Computed properties of Pt3Au3NiSn (Amm2)

This crystal was derived from Pd6NiGa (Cmmm) by replacing Ga by Sn, then replacing 50% of the Pd by Pt in an ordered pattern, then replacing Pd by Au.

Method
r2SCAN: meta-GGA DFT (VASP), gave the structure
PBEsol: plane-wave DFT (VASP), relaxed for itself
SevenNet-l3i5: machine-learned potential, relaxed for itself

Computing times, on virtual CPUs of a shared Intel Xeon server
Method | k-points | One run
r2SCAN (VASP) | 7×7×9 | not given
r2SCAN (GPAW) | 7×7×9 | 20 min on 8 CPUs
PBEsol (VASP) | 7×7×9 | not given
MS-PBEl (VASP) | 7×7×9 | not given
SevenNet-l3i5 | n/a | under 1 s on 1 CPU
PBEsol+DMFT (w2dynamics) | 10×6×6 | not given
One run is the wall time to compute the 8-atom cell from scratch, at fixed geometry with those k-points, plus any analysis of its bands, orbitals and charges, which differs between methods. DMFT's k-points and times are for primitive cells, which can have fewer atoms, and one run covers its bands and all the iterations of its loop.

r2SCAN tends to overstate a metal's moments. The spins were started parallel, and another order may lie lower.

Structure
data_Pt3Au3NiSn
_symmetry_space_group_name_H-M 'Amm2'
_symmetry_Int_Tables_number 38
_cell_length_a 3.909
_cell_length_b 8.076
_cell_length_c 8.243
_cell_angle_alpha 90
_cell_angle_beta 90
_cell_angle_gamma 90
loop_
_atom_site_label
_atom_site_fract_x
_atom_site_fract_y
_atom_site_fract_z
Ni1 0 0 0.0107
Sn1 0 0 0.484
Au1 0 0.254 0.2459
Pt1 0.5 0 0.2354
Au2 0.5 0 0.7749
Pt2 0.5 0.2545 0.0016

Properties
Property | Method and value
Formation energy (eV/atom) | r2SCAN gives −0.069, PBEsol gives −0.086, SevenNet-l3i5 gives −0.089
Spin moment per atom (μB) | r2SCAN gives 0.12, PBEsol gives 0.04
Volume per atom (Å³) | r2SCAN gives 16.27, PBEsol gives 15.83, SevenNet-l3i5 gives 16.74
Bulk modulus (GPa) | SevenNet-l3i5 gives 166

It has no band gap in r2SCAN, and the states at the Fermi level are mainly Ni d and Pt d. Dynamical mean-field theory (PBEsol+DMFT in w2dynamics; U = 8.5 eV and J = 0.93 eV on Ni d) describes the paramagnet at 600 K. Such results depend on U and J. The paramagnet is a bad metal, in which d electrons of Ni scatter too strongly to form quasiparticles, so it has no mass enhancement. It has unscreened d moments of up to 0.9 μB.

Stability
At 0 K, SevenNet-l3i5 finds no imaginary vibration in a supercell of 64 atoms.